Crystal record: Gd2PtB10 (Pbam)

The starting structure is that of Nd2NiB10 (Pbam), with Nd replaced by Gd, and Ni replaced by Pt.

VASP relaxed the atoms and the lattice in PBE+U, with PBE PAW potentials (B, Gd, Pt), a 520 eV cutoff, Gaussian smearing of 0.1 eV, U = 6 eV on Gd f and 5×3×6 k-points along the computed cell's own vectors. The spins are collinear and spin–orbit coupling is left out, so no moment has an orbital part. An atom's moment is the part within a sphere round it, so the atoms' moments needn't add up to the cell's. In a test, a search of spin orders like the one below ended with antiparallel spins for three in four known antiferromagnets, and with parallel ones for seven in eight ferromagnets.

Computing times, on virtual CPUs of a shared Intel Xeon server
Method | k-points | Work | Runs | Total CPU time
PBE+U (VASP) | 5×3×6 | 1 cell of 26 atoms, relaxed | 6 | 12 h
A total includes any relaxation, mostly from another method's geometry, and further runs for band edges, spin states, other properties or references, whose cells and meshes can differ.

The PBE+U formation energy is against the pure elements, each relaxed by the same method, and has no fitted corrections. In a test on known compounds, such values lay typically 0.05 eV per atom from measured enthalpies, and over 0.18 in one case of ten. It doesn't show whether the crystal is stable against other compounds.

The crystal is orthorhombic (Pbam). Its 26-atom cell in fractional coordinates:
a, b, c = 5.711, 11.414, 4.189 Å; α, β, γ = 90°, 90°, 90°
B 0.1167 0.5438 0
B 0.8833 0.4562 0
B 0.6167 0.9562 0
B 0.3833 0.0438 0
B 0.1389 0.6975 0
B 0.8611 0.3025 0
B 0.2185 0.1203 0.3024
B 0.7815 0.8797 0.3024
B 0.7185 0.3797 0.6976
B 0.2815 0.6203 0.6976
B 0.7815 0.8797 0.6976
B 0.2185 0.1203 0.6976
B 0.2815 0.6203 0.3024
B 0.7185 0.3797 0.3024
B 0.0539 0.1936 0
B 0.9461 0.8064 0
B 0.5539 0.3064 0
B 0.4461 0.6936 0
B 0.3611 0.1975 0
B 0.6389 0.8025 0
Gd 0.3113 0.8595 0.5
Gd 0.6887 0.1405 0.5
Gd 0.8113 0.6405 0.5
Gd 0.1887 0.3595 0.5
Pt 0.5 0.5 0
Pt 0 0 0

Spin moments in μB, in the same order of atoms:
PBE+U: 0.00 0.00 0.00 0.00 −0.01 0.01 0.01 −0.01 0.01 −0.01 −0.01 0.01 −0.01 0.01 0.01 −0.01 0.01 −0.01 0.01 −0.01 6.88 −6.88 6.88 −6.88 0.00 0.00

Net spin moment of the 26-atom cell: PBE+U gives 0.00 μB
Formation energy: PBE+U gives −0.511 eV/atom
Volume: PBE+U gives 10.50 Å³ per atom

In PBE+U the state given has antiparallel spins that cancel, and no gap or one of under 0.1 eV. Its spins started with sizes of 7 μB on Gd. The crystal was first relaxed from a start with parallel spins, and two other patterns of signs were then tried at that geometry. The lower lay 2 meV per atom of Gd below the first state, so it was relaxed in its turn and is the one given. The first had parallel spins, with a net moment of 28.35 μB for this cell. So small a difference leaves the true order open. The relaxation kept the symmetry of the atoms and their starting spins. Any distortions of under 0.02 Å were then averaged out.